Relaxed structures: SrSe

In SrSe, every Se atom was replaced by O, S or Te. Each began in the structure of SrSe, and the atoms and the lattice relaxed within its symmetry.

SrS (Fm-3m), held on the lattice of SrSe, relaxed in PBEsol (Quantum ESPRESSO):
{"group": "Fm-3m", "cell": {"a": 6.19}, "sites": [["S", "4b", 0, 0, 0.5], ["Sr", "4a", 0, 0, 0]]}

SrS (Fm-3m), held on the lattice of SrSe, relaxed in r2SCAN+D3(BJ) (VASP):
{"group": "Fm-3m", "cell": {"a": 6.243}, "sites": [["S", "4b", 0, 0, 0.5], ["Sr", "4a", 0, 0, 0]]}
